Relaxed structures: NiCoB2

Films of NiCoB2 with (001) faces were cut to different thicknesses. Each has the bulk's composition, and bare surfaces. Indices refer to the conventional cell of the ordered crystal (P21/m). The in-plane lattice was held at the bulk's, and all atoms relaxed.

NiCoB2 (P21/m), relaxed in r2SCAN (VASP):
{"group": "P2_1/m", "cell": {"a": 3.886, "b": 2.979, "c": 5.636, "beta": 107.92}, "sites": [["B", "2e", 0.1419, 0.75, 0.2785], ["B", "2e", 0.3547, 0.25, 0.2075], ["Co", "2e", 0.2137, 0.75, 0.9268], ["Ni", "2e", 0.2815, 0.25, 0.5689]]}

The (001) surface of NiCoB2 (P21/m), 5.3 Å film, relaxed in r2SCAN (VASP):
8
Lattice="3.8856 0 0 0 2.9788 0 0 0 17.5922" pbc="T T F"
Ni 0.173 0.745 6.731
B 2.117 0.745 7.331
B 1.155 2.234 7.527
Co 3.024 2.234 8.361
Co 1.22 0.745 9.232
B 3.089 0.745 10.065
B 2.127 2.234 10.261
Ni 0.186 2.234 10.862

The (001) surface of NiCoB2 (P21/m), 10.7 Å film, relaxed in r2SCAN (VASP):
16
Lattice="3.8856 0 0 0 2.9788 0 0 0 22.919" pbc="T T F"
Ni 0.156 0.745 6.699
B 2.101 0.745 7.313
B 1.155 2.234 7.508
Co 3.041 2.234 8.38
Co 1.19 0.745 9.216
B 3.151 0.745 9.892
B 2.175 2.234 10.266
Ni 0.26 2.234 11.095
Ni 2.221 0.745 11.824
B 0.306 0.745 12.653
B 3.216 2.234 13.027
Co 1.291 2.234 13.703
Co 3.325 0.745 14.539
B 1.325 0.745 15.411
B 0.379 2.234 15.606
Ni 2.324 2.234 16.22

The (001) surface of NiCoB2 (P21/m), 16.0 Å film, relaxed in r2SCAN (VASP):
24
Lattice="3.8856 0 0 0 2.9788 0 0 0 28.2458" pbc="T T F"
Ni 0.142 0.745 6.679
B 2.087 0.745 7.296
B 1.142 2.234 7.489
Co 3.028 2.234 8.363
Co 1.176 0.745 9.199
B 3.137 0.745 9.872
B 2.161 2.234 10.248
Ni 0.246 2.234 11.072
Ni 2.201 0.745 11.802
B 0.289 0.745 12.63
B 3.223 2.234 13.009
Co 1.316 2.234 13.725
Co 3.286 0.745 14.521
B 1.38 0.745 15.236
B 0.428 2.234 15.616
Ni 2.402 2.234 16.443
Ni 0.471 0.745 17.174
B 2.441 0.745 17.998
B 1.466 2.234 18.374
Co 3.426 2.234 19.047
Co 1.575 0.745 19.883
B 3.461 0.745 20.757
B 2.516 2.234 20.95
Ni 0.575 2.234 21.567
